Relaxed structures: TaMoC2

One point defect at a time was put into TaMoC2: Mo vacancy; H interstitial. The perfect cell has 36 atoms. Its lattice was held, and the atoms relaxed.

TaMoC2 (P-6m2), relaxed in PBE:
{"group": "P-6m2", "cell": {"a": 2.978, "c": 5.714}, "sites": [["C", "2h", "1/3", "2/3", 0.2397], ["Mo", "1a", 0, 0, 0], ["Ta", "1b", 0, 0, 0.5]]}

A neutral Mo vacancy in TaMoC2 (P-6m2), 36-atom cell, relaxed in PBE:
{"group": "R3m", "cell": {"a": 8.935, "c": 17.143}, "sites": [["C", "9b", 0.2102, 0.4203, 0.9167], ["C", "9b", 0.2105, 0.4211, 0.082], ["C", "9b", 0.2191, 0.1096, 0.5861], ["C", "9b", 0.2196, 0.1098, 0.7454], ["C", "9b", 0.2206, 0.1103, 0.0815], ["C", "9b", 0.2221, 0.4442, 0.5882], ["Mo", "3a", 0, 0, 0.0016], ["Mo", "3a", 0, 0, 0.665], ["Mo", "18c", 0.0012, 0.3308, 0], ["Ta", "3a", 0, 0, 0.1734], ["Ta", "3a", 0, 0, 0.4941], ["Ta", "3a", 0, 0, 0.8327], ["Ta", "18c", 0.0011, 0.3313, 0.5]]}

A neutral H interstitial in TaMoC2 (P-6m2), 36-atom cell, relaxed in PBE:
{"group": "R3m", "cell": {"a": 8.935, "c": 17.143}, "sites": [["C", "9b", 0.1091, 0.5545, 0.6998], ["C", "9b", 0.1094, 0.5547, 0.5247], ["C", "9b", 0.1108, 0.2215, 0.6991], ["C", "9b", 0.1109, 0.2218, 0.5254], ["C", "9b", 0.111, 0.222, 0.1923], ["C", "9b", 0.1111, 0.2221, 0.3656], ["H", "3a", 0, 0, 0.9461], ["Mo", "9b", 0.2218, 0.1109, 0.4455], ["Mo", "9b", 0.2219, 0.1109, 0.1123], ["Mo", "9b", 0.2222, 0.4444, 0.4456], ["Ta", "9b", 0.2186, 0.4371, 0.6123], ["Ta", "9b", 0.2213, 0.4426, 0.9455], ["Ta", "9b", 0.2216, 0.4432, 0.279]]}
